Relaxed structures: Hf2GaAl3

In Hf2GaAl3, every Hf atom was replaced by Sc, Ti or Nb. Each began in the structure of Hf2GaAl3, and the atoms and the lattice relaxed within its symmetry.

Hf2GaAl3 (R-3m), relaxed in PBEsol (our DFT code):
{"group": "R-3m", "cell": {"a": 5.233, "c": 12.682}, "sites": [["Al", "9d", 0, 0.5, 0.5], ["Ga", "3a", 0, 0, 0], ["Hf", "6c", 0, 0, 0.3766]]}

Hf2GaAl3 (R-3m), relaxed in AM05 (VASP):
{"group": "R-3m", "cell": {"a": 5.231, "c": 12.677}, "sites": [["Al", "9d", 0, 0.5, 0.5], ["Ga", "3a", 0, 0, 0], ["Hf", "6c", 0, 0, 0.3765]]}

Hf2GaAl3 (R-3m), relaxed in BEEF-vdW (VASP):
{"group": "R-3m", "cell": {"a": 5.274, "c": 12.819}, "sites": [["Al", "9d", 0, 0.5, 0.5], ["Ga", "3a", 0, 0, 0], ["Hf", "6c", 0, 0, 0.3765]]}

Hf2GaAl3 (R-3m), relaxed in r2SCAN+SOC (our DFT code):
{"group": "R-3m", "cell": {"a": 5.248, "c": 12.72}, "sites": [["Al", "9d", 0, 0.5, 0.5], ["Ga", "3a", 0, 0, 0], ["Hf", "6c", 0, 0, 0.3763]]}

Hf2GaAl3 (R-3m), relaxed in HSE06 (our DFT code):
{"group": "R-3m", "cell": {"a": 5.26, "c": 12.791}, "sites": [["Al", "9d", 0, 0.5, 0.5], ["Ga", "3a", 0, 0, 0], ["Hf", "6c", 0, 0, 0.3763]]}

Hf2GaAl3 (R-3m), relaxed in HSE03 (our DFT code):
{"group": "R-3m", "cell": {"a": 5.265, "c": 12.799}, "sites": [["Al", "9d", 0, 0.5, 0.5], ["Ga", "3a", 0, 0, 0], ["Hf", "6c", 0, 0, 0.3764]]}

Sc2GaAl3 (R-3m), relaxed in r2SCAN (our DFT code):
{"group": "R-3m", "cell": {"a": 5.319, "c": 12.996}, "sites": [["Al", "9d", 0, 0.5, 0.5], ["Ga", "3a", 0, 0, 0], ["Sc", "6c", 0, 0, 0.376]]}

Sc2GaAl3 (R-3m), relaxed in AM05 (VASP):
{"group": "R-3m", "cell": {"a": 5.301, "c": 12.935}, "sites": [["Al", "9d", 0, 0.5, 0.5], ["Ga", "3a", 0, 0, 0], ["Sc", "6c", 0, 0, 0.3758]]}

Sc2GaAl3 (R-3m), relaxed in r2SCAN+SOC (our DFT code):
{"group": "R-3m", "cell": {"a": 5.32, "c": 12.997}, "sites": [["Al", "9d", 0, 0.5, 0.5], ["Ga", "3a", 0, 0, 0], ["Sc", "6c", 0, 0, 0.3759]]}

Sc2GaAl3 (R-3m), relaxed in HSE06 (our DFT code):
{"group": "R-3m", "cell": {"a": 5.327, "c": 13.047}, "sites": [["Al", "9d", 0, 0.5, 0.5], ["Ga", "3a", 0, 0, 0], ["Sc", "6c", 0, 0, 0.3761]]}

Sc2GaAl3 (R-3m), relaxed in HSE03 (our DFT code):
{"group": "R-3m", "cell": {"a": 5.332, "c": 13.055}, "sites": [["Al", "9d", 0, 0.5, 0.5], ["Ga", "3a", 0, 0, 0], ["Sc", "6c", 0, 0, 0.3761]]}

Ti2GaAl3 (R-3m), relaxed in PBEsol (our DFT code):
{"group": "R-3m", "cell": {"a": 5.106, "c": 12.334}, "sites": [["Al", "9d", 0, 0.5, 0.5], ["Ga", "3a", 0, 0, 0], ["Ti", "6c", 0, 0, 0.3768]]}

Ti2GaAl3 (R-3m), relaxed in AM05 (VASP):
{"group": "R-3m", "cell": {"a": 5.107, "c": 12.333}, "sites": [["Al", "9d", 0, 0.5, 0.5], ["Ga", "3a", 0, 0, 0], ["Ti", "6c", 0, 0, 0.3768]]}

Ti2GaAl3 (R-3m), relaxed in r2SCAN+SOC (our DFT code):
{"group": "R-3m", "cell": {"a": 5.121, "c": 12.38}, "sites": [["Al", "9d", 0, 0.5, 0.5], ["Ga", "3a", 0, 0, 0], ["Ti", "6c", 0, 0, 0.3765]]}

Ti2GaAl3 (R-3m), relaxed in HSE06 (our DFT code):
{"group": "R-3m", "cell": {"a": 5.111, "c": 12.404}, "sites": [["Al", "9d", 0, 0.5, 0.5], ["Ga", "3a", 0, 0, 0], ["Ti", "6c", 0, 0, 0.3762]]}

Ti2GaAl3 (R-3m), relaxed in HSE03 (our DFT code):
{"group": "R-3m", "cell": {"a": 5.116, "c": 12.414}, "sites": [["Al", "9d", 0, 0.5, 0.5], ["Ga", "3a", 0, 0, 0], ["Ti", "6c", 0, 0, 0.3763]]}

Nb2GaAl3 (R-3m), relaxed in PBEsol (our DFT code):
{"group": "R-3m", "cell": {"a": 5.11, "c": 12.278}, "sites": [["Al", "9d", 0, 0.5, 0.5], ["Ga", "3a", 0, 0, 0], ["Nb", "6c", 0, 0, 0.3776]]}

Nb2GaAl3 (R-3m), relaxed in AM05 (VASP):
{"group": "R-3m", "cell": {"a": 5.106, "c": 12.274}, "sites": [["Al", "9d", 0, 0.5, 0.5], ["Ga", "3a", 0, 0, 0], ["Nb", "6c", 0, 0, 0.3772]]}

Nb2GaAl3 (R-3m), relaxed in BEEF-vdW (VASP):
{"group": "R-3m", "cell": {"a": 5.151, "c": 12.414}, "sites": [["Al", "9d", 0, 0.5, 0.5], ["Ga", "3a", 0, 0, 0], ["Nb", "6c", 0, 0, 0.3774]]}

Nb2GaAl3 (R-3m), relaxed in r2SCAN+SOC (our DFT code):
{"group": "R-3m", "cell": {"a": 5.13, "c": 12.324}, "sites": [["Al", "9d", 0, 0.5, 0.5], ["Ga", "3a", 0, 0, 0], ["Nb", "6c", 0, 0, 0.3774]]}

Nb2GaAl3 (R-3m), relaxed in HSE06 (our DFT code):
{"group": "R-3m", "cell": {"a": 5.122, "c": 12.31}, "sites": [["Al", "9d", 0, 0.5, 0.5], ["Ga", "3a", 0, 0, 0], ["Nb", "6c", 0, 0, 0.3781]]}

Nb2GaAl3 (R-3m), relaxed in HSE03 (our DFT code):
{"group": "R-3m", "cell": {"a": 5.125, "c": 12.324}, "sites": [["Al", "9d", 0, 0.5, 0.5], ["Ga", "3a", 0, 0, 0], ["Nb", "6c", 0, 0, 0.378]]}

Ti2GaAl3 (R-3m), held on the lattice of Hf2GaAl3, relaxed in r2SCAN (our DFT code):
{"group": "R-3m", "cell": {"a": 5.251, "c": 12.729}, "sites": [["Al", "9d", 0, 0.5, 0.5], ["Ga", "3a", 0, 0, 0], ["Ti", "6c", 0, 0, 0.3769]]}

Ti2GaAl3 (R-3m), held on the lattice of Hf2GaAl3, relaxed in PBEsol (our DFT code):
{"group": "R-3m", "cell": {"a": 5.233, "c": 12.682}, "sites": [["Al", "9d", 0, 0.5, 0.5], ["Ga", "3a", 0, 0, 0], ["Ti", "6c", 0, 0, 0.3773]]}

Ti2GaAl3 (R-3m), held on the lattice of Hf2GaAl3, relaxed in AM05 (VASP):
{"group": "R-3m", "cell": {"a": 5.231, "c": 12.677}, "sites": [["Al", "9d", 0, 0.5, 0.5], ["Ga", "3a", 0, 0, 0], ["Ti", "6c", 0, 0, 0.3772]]}

Ti2GaAl3 (R-3m), held on the lattice of Hf2GaAl3, relaxed in r2SCAN+SOC (our DFT code):
{"group": "R-3m", "cell": {"a": 5.248, "c": 12.72}, "sites": [["Al", "9d", 0, 0.5, 0.5], ["Ga", "3a", 0, 0, 0], ["Ti", "6c", 0, 0, 0.3767]]}

Ti2GaAl3 (R-3m), held on the lattice of Hf2GaAl3, relaxed in HSE06 (our DFT code):
{"group": "R-3m", "cell": {"a": 5.261, "c": 12.791}, "sites": [["Al", "9d", 0, 0.5, 0.5], ["Ga", "3a", 0, 0, 0], ["Ti", "6c", 0, 0, 0.3765]]}

Ti2GaAl3 (R-3m), held on the lattice of Hf2GaAl3, relaxed in HSE03 (our DFT code):
{"group": "R-3m", "cell": {"a": 5.265, "c": 12.799}, "sites": [["Al", "9d", 0, 0.5, 0.5], ["Ga", "3a", 0, 0, 0], ["Ti", "6c", 0, 0, 0.3766]]}
